Relaxed structures: Ni2SiO4

In Ni2SiO4, one Ni atom in 16 was replaced by Cr, Ga or Au. All runs used one cell of 56 atoms, in which the atoms and the lattice relaxed.

Cr substituting for Ni in Ni2SiO4 (Fd-3m), 1 in 16, spin-polarized, relaxed in r2SCAN:
{"group": "R-3m", "cell": {"a": 11.367, "c": 13.989}, "sites": [["Cr", "3b", 0, 0, 0.5], ["Ni", "9d", 0, 0.5, 0.5], ["Ni", "18f", 0, 0.2499, 0], ["Ni", "18h", 0.0834, 0.1667, 0.6686], ["O", "6c", 0, 0, 0.2432], ["O", "18h", 0.0011, 0.5006, 0.2445], ["O", "18h", 0.0793, 0.1586, 0.9144], ["O", "18h", 0.0856, 0.1712, 0.4222], ["O", "36i", 0.0098, 0.2559, 0.2477], ["Si", "6c", 0, 0, 0.1247], ["Si", "18h", 0.0002, 0.5001, 0.1267]]}

Cr substituting for Ni in Ni2SiO4 (Fd-3m), 1 in 16, spin-polarized, relaxed in PBEsol:
{"group": "R-3m", "cell": {"a": 11.337, "c": 13.928}, "sites": [["Cr", "3b", 0, 0, 0.5], ["Ni", "9d", 0, 0.5, 0.5], ["Ni", "18f", 0, 0.2497, 0], ["Ni", "18h", 0.0832, 0.1664, 0.6679], ["O", "6c", 0, 0, 0.2447], ["O", "18h", 0.0008, 0.5004, 0.2455], ["O", "18h", 0.0798, 0.1597, 0.9145], ["O", "18h", 0.0855, 0.171, 0.4221], ["O", "36i", 0.0082, 0.2547, 0.2481], ["Si", "6c", 0, 0, 0.1249], ["Si", "18h", 0.0004, 0.5002, 0.8734]]}

Cr substituting for Ni in Ni2SiO4 (Fd-3m), 1 in 16, spin-polarized, relaxed in r2SCAN+rVV10:
{"group": "R-3m", "cell": {"a": 11.339, "c": 13.953}, "sites": [["Cr", "3b", 0, 0, 0.5], ["Ni", "9d", 0, 0.5, 0.5], ["Ni", "18f", 0, 0.2499, 0], ["Ni", "18h", 0.0833, 0.1667, 0.6685], ["O", "6c", 0, 0, 0.2433], ["O", "18h", 0.0011, 0.5005, 0.2447], ["O", "18h", 0.0794, 0.1588, 0.9145], ["O", "18h", 0.0856, 0.1712, 0.4221], ["O", "36i", 0.0095, 0.2558, 0.2477], ["Si", "6c", 0, 0, 0.1247], ["Si", "18h", 0.0002, 0.5001, 0.1267]]}

Ga substituting for Ni in Ni2SiO4 (Fd-3m), 1 in 16, spin-polarized, relaxed in r2SCAN:
{"group": "R-3m", "cell": {"a": 11.346, "c": 14.039}, "sites": [["Ga", "3b", 0, 0, 0.5], ["Ni", "9d", 0, 0.5, 0.5], ["Ni", "18f", 0, 0.2499, 0], ["Ni", "18h", 0.0837, 0.1674, 0.67], ["O", "6c", 0, 0, 0.2422], ["O", "18h", 0.002, 0.501, 0.2439], ["O", "18h", 0.0794, 0.1589, 0.9147], ["O", "18h", 0.0845, 0.1691, 0.4214], ["O", "36i", 0.0102, 0.2567, 0.2476], ["Si", "6c", 0, 0, 0.1242], ["Si", "18h", 0.0016, 0.5008, 0.1265]]}

Ga substituting for Ni in Ni2SiO4 (Fd-3m), 1 in 16, spin-polarized, relaxed in PBEsol:
{"group": "R-3m", "cell": {"a": 11.314, "c": 14.006}, "sites": [["Ga", "3b", 0, 0, 0.5], ["Ni", "9d", 0, 0.5, 0.5], ["Ni", "18f", 0, 0.2499, 0], ["Ni", "18h", 0.0837, 0.1674, 0.6702], ["O", "6c", 0, 0, 0.2432], ["O", "18h", 0.002, 0.501, 0.2447], ["O", "18h", 0.08, 0.1601, 0.9149], ["O", "18h", 0.0844, 0.1689, 0.4205], ["O", "36i", 0.0087, 0.2558, 0.2478], ["Si", "6c", 0, 0, 0.1242], ["Si", "18h", 0.0013, 0.5006, 0.1265]]}

Ga substituting for Ni in Ni2SiO4 (Fd-3m), 1 in 16, spin-polarized, relaxed in r2SCAN+rVV10:
{"group": "R-3m", "cell": {"a": 11.318, "c": 14.006}, "sites": [["Ga", "3b", 0, 0, 0.5], ["Ni", "9d", 0, 0.5, 0.5], ["Ni", "18f", 0, 0.25, 0], ["Ni", "18h", 0.0837, 0.1674, 0.67], ["O", "6c", 0, 0, 0.2424], ["O", "18h", 0.002, 0.501, 0.2441], ["O", "18h", 0.0795, 0.1591, 0.9147], ["O", "18h", 0.0845, 0.169, 0.4212], ["O", "36i", 0.0099, 0.2566, 0.2476], ["Si", "6c", 0, 0, 0.1242], ["Si", "18h", 0.0016, 0.5008, 0.1265]]}

Au substituting for Ni in Ni2SiO4 (Fd-3m), 1 in 16, spin-polarized, relaxed in r2SCAN:
{"group": "R-3m", "cell": {"a": 11.486, "c": 13.912}, "sites": [["Au", "3b", 0, 0, 0.5], ["Ni", "9d", 0, 0.5, 0.5], ["Ni", "18f", 0, 0.25, 0], ["Ni", "18h", 0.0839, 0.1677, 0.6677], ["O", "6c", 0, 0, 0.2436], ["O", "18h", 0.0007, 0.5004, 0.7567], ["O", "18h", 0.0788, 0.1577, 0.9152], ["O", "18h", 0.0945, 0.1889, 0.4101], ["O", "36i", 0.0052, 0.2508, 0.247], ["Si", "6c", 0, 0, 0.124], ["Si", "18h", 0.0068, 0.5034, 0.8759]]}

Au substituting for Ni in Ni2SiO4 (Fd-3m), 1 in 16, spin-polarized, relaxed in r2SCAN+rVV10:
{"group": "R-3m", "cell": {"a": 11.457, "c": 13.875}, "sites": [["Au", "3b", 0, 0, 0.5], ["Ni", "9d", 0, 0.5, 0.5], ["Ni", "18f", 0, 0.25, 0], ["Ni", "18h", 0.0839, 0.1677, 0.6676], ["O", "6c", 0, 0, 0.2438], ["O", "18h", 0.0007, 0.5003, 0.7565], ["O", "18h", 0.079, 0.1579, 0.9153], ["O", "18h", 0.0944, 0.1888, 0.4099], ["O", "36i", 0.0049, 0.2507, 0.247], ["Si", "6c", 0, 0, 0.124], ["Si", "18h", 0.0068, 0.5034, 0.876]]}
